Computed properties of CuS2O7 (P-1)

This crystal was modelled from MgS2O7 (P-1) by replacing Mg by Cd, then replacing Cd by Cu.

How was it computed?
PBEsol: plane-wave DFT (VASP), gave the structure
HSE06: hybrid DFT (VASP), at the PBEsol geometry

Computing times, on virtual CPUs of a shared AMD EPYC server
Method | k-points | One run
PBEsol (VASP) | 4×3×3 | 4.2 min on 6 CPUs
r2SCAN (VASP) | 4×3×3 | 7.2 min on 12 CPUs
HSE06 (VASP) | 3×2×2 | 17 min on 16 CPUs
One run is the wall time to compute the 20-atom cell from scratch, at fixed geometry with those k-points, plus any analysis of its bands, orbitals and charges, which differs between methods.

The formation energy's elemental references include the S8 molecule. Bulk CuS2O7 was computed with parallel spins. At its relaxed geometry under PBEsol, one antiparallel start ends within 15 meV per magnetic atom, so the true order is left open.

Where are the atoms?
The crystal is triclinic (P-1). Its primitive cell in extended XYZ format, in Å:
20
Lattice="5.0573 0.2257 0.2603 -1.6921 6.5552 0.0796 -0.287 -0.3586 8.1459" pbc="T T T"
O -0.993 5.202 1.332
O 4.071 1.22 7.154
O 0.56 1.837 5.223
O 2.518 4.585 3.262
O -0.893 5.475 6.775
O 3.971 0.947 1.711
O -0.017 3.181 7.207
O 3.095 3.242 1.279
O -0.271 3.41 2.789
O 3.35 3.012 5.696
O 1.764 1.344 0.689
O 1.314 5.078 7.796
O 0.867 4.656 5.402
O 2.211 1.766 3.084
Cu 0 0 0
Cu 1.539 3.211 4.243
S 3.68 4.284 2.407
S -0.601 2.139 6.079
S 0.371 4.724 6.78
S 2.707 1.698 1.706

What does the calculation predict?
Band gap (eV): PBEsol gives 0.47, HSE06 gives 4.00
Formation energy (eV/atom): PBEsol gives −1.201
Spin moment per atom (μB): PBEsol gives 0.10, HSE06 gives 0.10
Volume per atom (Å³): PBEsol gives 13.70

In PBEsol the valence edge is mainly Cu d; the conduction edge is mainly Cu d and O p. In Quantum ESPRESSO, PBEsol converged to another spin state. The Bethe-Salpeter method HSE06+BSE in the program VASP has no result, as its attraction between an electron and a hole came out nearly as large as the gap, or larger. PBEsol+DMFT in the program w2dynamics has no result, as its Monte Carlo chains kept copper's hole in too low an orbital.